Trigonal Ti2PdNi3Al2 from first principles

This crystal was modelled from Zr2PdNi3Al2 (P3m1) by replacing Zr by Ti.

The geometry is from r2SCAN (VASP, 450 eV cutoff) under symmetry constraints. Single-point runs followed with RPA@r2SCAN (VASP). Values from the machine-learned potential PET-OMat-S follow a separate relaxation.

Computing times, on virtual CPUs of a shared AMD EPYC server
Method | k-points | One run
r2SCAN (VASP) | 10×10×4 | 3.4 min on 4 CPUs
r2SCAN-L (VASP) | 10×10×4 | 19 min on 2 CPUs
RPA@r2SCAN (VASP) | n/a | 99 min on 16 CPUs
PET-OMat-S | n/a | under 1 s on 1 CPU
One run is the wall time to compute the 8-atom cell from scratch, at fixed geometry with those k-points, plus any analysis of its bands, orbitals and charges, which differs between methods. The RPA's time for a cell covers about twenty starts of its program, on the primitive cell and several k-meshes, which count as one run.

The properties listed below are for a state with no moment on Ni. The RPA's numerical error is about 5 meV per atom in a crystal with a clear gap and 15 in one without, or at times three times that, so it doesn't resolve smaller differences. Its formation energies count from magnetic elements whose own energies can be 0.1 to 0.2 eV per atom off. The density of states is a broadened average over interpolated bands, and can be 20% or more from the value at the Fermi level itself. A review of the runs doubts the density of states, as the average over energy may be far from the value at the Fermi level itself, and can even change the other way.

The crystal is trigonal (P3m1). Its primitive cell in JSON:
{"lattice_angstrom": [[4.0393, 0.0, 0.0], [-2.0196, 3.4981, 0.0], [0.0, 0.0, 7.7893]], "species": ["Al", "Al", "Ni", "Ni", "Ni", "Ti", "Ti", "Pd"], "fractional": [[0.6667, 0.3333, 0.2444], [0.6667, 0.3333, 0.7161], [0.0, 0.0, 0.3248], [0.0, 0.0, 0.6452], [0.3333, 0.6667, 0.1616], [0.0, 0.0, 0.0016], [0.3333, 0.6667, 0.4806], [0.3333, 0.6667, 0.8301]]}

Property | r2SCAN | RPA@r2SCAN | PET-OMat-S
Formation energy (eV/atom) | −0.594 | −0.555 | −0.588
Volume per atom (Å³) | 13.76 | n/a | 14.02
Bulk modulus (GPa) | n/a | n/a | 149
Density of states at E_F (states/eV per atom) | 0.67 | n/a | n/a

It has no band gap in r2SCAN, and the states at the Fermi level are mainly Ti d and Ni d.

At 0 K, PET-OMat-S finds no imaginary vibration in a supercell of 32 atoms.